Na2Zn2AsSb (P4mm)

The starting structure is that of NaZnAs (P4/nmm), with half of the As replaced by Sb in one ordered arrangement.

Method
Quantum ESPRESSO relaxed the cell in PBEsol, with GBRV 1.5 ultrasoft PBEsol pseudopotentials, cutoffs of 45 Ry for the orbitals and 360 Ry for the density, and Gaussian smearing of 0.1 eV. A copy was also relaxed with the machine-learned potential SevenNet-0.

Computing times, on virtual CPUs of a shared server
Method | k-points | One run
PBEsol (Quantum ESPRESSO) | 9×9×6 | 78 s on 4 CPUs
MS2 (GPAW) | 9×9×6 | not given
SevenNet-0 | n/a | under 1 s on 1 CPU
One run is the wall time to compute the 6-atom cell from scratch, at fixed geometry with those k-points, plus any analysis of its bands, orbitals and charges, which differs between methods.

The density of states is a broadened average over interpolated bands, and can be 20% or more from the value at the Fermi level itself. The orbitals' densities at the program's own Fermi level add up to more than the PBEsol density of states. Two such values in three are over 10% too low, and some by half.

Structure
The crystal is tetragonal (P4mm). Its primitive cell in extended XYZ format, in Å:
6
Lattice="4.2513 0 0 0 -4.2513 0 0 0 -7.2374" pbc="T T T"
Na 0 0 -2.46
Na 2.126 -2.126 -4.639
Zn 2.126 0 -0.08
Zn 0 -2.126 -0.08
As 2.126 -2.126 -1.582
Sb 0 0 -5.633

Properties
Property | PBEsol | SevenNet-0
Formation energy (eV/atom) | −0.324 | −0.372
Bulk modulus (GPa) | n/a | 29
Density of states within 0.4 eV of E_F (states/eV per atom) | 0.07 | n/a

Stability
At 0 K, SevenNet-0 finds no imaginary vibration in a supercell of 24 atoms.